V4MoPt5 (P4/mmm)

The starting structure is a calculated one from the Alexandria database (agm006112133).

Our DFT code relaxed the cell in r2SCAN, with our DFT code's soft PAW datasets, plane waves to 500 eV, Gaussian smearing of 0.1 eV. That geometry also served for the hybrid HSE06 (our DFT code). A copy was also relaxed with PBEsol (our DFT code) and the machine-learned potential MACE-MPA-0.

Computing times, on virtual CPUs of a shared AMD EPYC server
Method | k-points | One run
r2SCAN (our DFT code) | 12×12×2 | 65 s on 1 CPU
r2SCAN (VASP) | 12×12×2 | not given
PBEsol (our DFT code) | 12×12×2 | 50 s on 1 CPU
r2SCAN+SOC (our DFT code) | 12×12×2 | 92 s on 2 CPUs
HSE06 (our DFT code) | 11×11×2 | 42 s on 8 CPUs
HSEsol (our DFT code) | 11×11×2 | 30 s on 8 CPUs
MACE-MPA-0 | n/a | under 1 s on 1 CPU
One run is the wall time to compute the 10-atom cell from scratch, at fixed geometry with those k-points, plus any analysis of its bands, orbitals and charges, which differs between methods.

HSE06 tends to make a metal's bands too wide and its moments too large, so a GGA is often nearer to measurement. The density of states is a broadened average over interpolated bands, and can be 20% or more from the value at the Fermi level itself.

The crystal is tetragonal (P4/mmm). Its primitive cell in fractional coordinates:
a, b, c = 2.688, 2.688, 19.686 Å; α, β, γ = 90°, 90°, 90°
V 0 0 0.2044
V 0 0 0.7956
V 0 0 0.4014
V 0 0 0.5986
Mo 0 0 0
Pt 0.5 0.5 0.5
Pt 0.5 0.5 0.106
Pt 0.5 0.5 0.894
Pt 0.5 0.5 0.3027
Pt 0.5 0.5 0.6973

Property | r2SCAN | HSE06 | PBEsol | MACE-MPA-0
Formation energy (eV/atom) | −0.553 | n/a | −0.528 | −0.503
Volume per atom (Å³) | 14.23 | n/a | 14.00 | 14.51
Bulk modulus (GPa) | n/a | n/a | 277 | 249
Density of states at E_F (states/eV per atom) | 0.66 | 0.47 | 0.74 | n/a
Shear modulus (GPa) | n/a | n/a | 158 | 126
Debye temperature from elasticity (K) | n/a | n/a | 444 | 400
Highest phonon at Γ (cm⁻¹) | n/a | n/a | 311 | 253

It has no band gap in r2SCAN. It has none in HSE06 or HSEsol either.

At 0 K, PBEsol finds no imaginary vibration at the zone centre.